Relaxed structures: HfTi2In

In HfTi2In, every In atom was replaced by Mg, Zn or Ga. Each began in the structure of HfTi2In, and the atoms and the lattice relaxed within its symmetry.

HfTi2In (P4/mmm), relaxed in LDA (GPAW):
{"group": "P4/mmm", "cell": {"a": 4.183, "c": 4.083}, "sites": [["Hf", "1a", 0, 0, 0], ["In", "1c", 0.5, 0.5, 0], ["Ti", "2e", 0, 0.5, 0.5]]}

HfTi2In (P4/mmm), relaxed in TM (VASP):
{"group": "P4/mmm", "cell": {"a": 4.245, "c": 4.182}, "sites": [["Hf", "1a", 0, 0, 0], ["In", "1c", 0.5, 0.5, 0], ["Ti", "2e", 0, 0.5, 0.5]]}

HfTi2In (P4/mmm), relaxed in HSE06 (VASP):
{"group": "P4/mmm", "cell": {"a": 4.253, "c": 4.218}, "sites": [["Hf", "1a", 0, 0, 0], ["In", "1c", 0.5, 0.5, 0], ["Ti", "2e", 0, 0.5, 0.5]]}

HfTi2In (P4/mmm), relaxed in optB88-vdW (CP2K):
{"group": "P4/mmm", "cell": {"a": 4.28, "c": 4.21}, "sites": [["Hf", "1a", 0, 0, 0], ["In", "1c", 0.5, 0.5, 0], ["Ti", "2e", 0, 0.5, 0.5]]}

HfTi2Mg (P4/mmm), relaxed in LDA (GPAW):
{"group": "P4/mmm", "cell": {"a": 4.163, "c": 4.111}, "sites": [["Hf", "1a", 0, 0, 0], ["Mg", "1c", 0.5, 0.5, 0], ["Ti", "2e", 0, 0.5, 0.5]]}

HfTi2Mg (P4/mmm), relaxed in r2SCAN (our DFT code):
{"group": "P4/mmm", "cell": {"a": 4.255, "c": 4.237}, "sites": [["Hf", "1a", 0, 0, 0], ["Mg", "1c", 0.5, 0.5, 0], ["Ti", "2e", 0, 0.5, 0.5]]}

HfTi2Mg (P4/mmm), relaxed in HSE06 (VASP):
{"group": "P4/mmm", "cell": {"a": 4.231, "c": 4.252}, "sites": [["Hf", "1a", 0, 0, 0], ["Mg", "1c", 0.5, 0.5, 0], ["Ti", "2e", 0, 0.5, 0.5]]}

HfTi2Zn (P4/mmm), relaxed in LDA (GPAW):
{"group": "P4/mmm", "cell": {"a": 4.003, "c": 4.029}, "sites": [["Hf", "1a", 0, 0, 0], ["Ti", "2e", 0, 0.5, 0.5], ["Zn", "1c", 0.5, 0.5, 0]]}

HfTi2Zn (P4/mmm), relaxed in r2SCAN (our DFT code):
{"group": "P4/mmm", "cell": {"a": 4.086, "c": 4.141}, "sites": [["Hf", "1a", 0, 0, 0], ["Ti", "2e", 0, 0.5, 0.5], ["Zn", "1c", 0.5, 0.5, 0]]}

HfTi2Zn (P4/mmm), relaxed in TM (VASP):
{"group": "P4/mmm", "cell": {"a": 4.063, "c": 4.119}, "sites": [["Hf", "1a", 0, 0, 0], ["Ti", "2e", 0, 0.5, 0.5], ["Zn", "1c", 0.5, 0.5, 0]]}

HfTi2Zn (P4/mmm), relaxed in HSE06 (VASP):
{"group": "P4/mmm", "cell": {"a": 4.082, "c": 4.171}, "sites": [["Hf", "1a", 0, 0, 0], ["Ti", "2e", 0, 0.5, 0.5], ["Zn", "1c", 0.5, 0.5, 0]]}

HfTi2Ga (P4/mmm), relaxed in LDA (GPAW):
{"group": "P4/mmm", "cell": {"a": 4.028, "c": 4.025}, "sites": [["Ga", "1c", 0.5, 0.5, 0], ["Hf", "1a", 0, 0, 0], ["Ti", "2e", 0, 0.5, 0.5]]}

HfTi2Ga (P4/mmm), relaxed in r2SCAN (our DFT code):
{"group": "P4/mmm", "cell": {"a": 4.098, "c": 4.133}, "sites": [["Ga", "1c", 0.5, 0.5, 0], ["Hf", "1a", 0, 0, 0], ["Ti", "2e", 0, 0.5, 0.5]]}

HfTi2Ga (P4/mmm), relaxed in TM (VASP):
{"group": "P4/mmm", "cell": {"a": 4.077, "c": 4.11}, "sites": [["Ga", "1c", 0.5, 0.5, 0], ["Hf", "1a", 0, 0, 0], ["Ti", "2e", 0, 0.5, 0.5]]}

HfTi2Ga (P4/mmm), relaxed in HSE06 (VASP):
{"group": "P4/mmm", "cell": {"a": 4.092, "c": 4.142}, "sites": [["Ga", "1c", 0.5, 0.5, 0], ["Hf", "1a", 0, 0, 0], ["Ti", "2e", 0, 0.5, 0.5]]}

HfTi2Ga (P4/mmm), relaxed in optB88-vdW (CP2K):
{"group": "P4/mmm", "cell": {"a": 4.105, "c": 4.147}, "sites": [["Ga", "1c", 0.5, 0.5, 0], ["Hf", "1a", 0, 0, 0], ["Ti", "2e", 0, 0.5, 0.5]]}
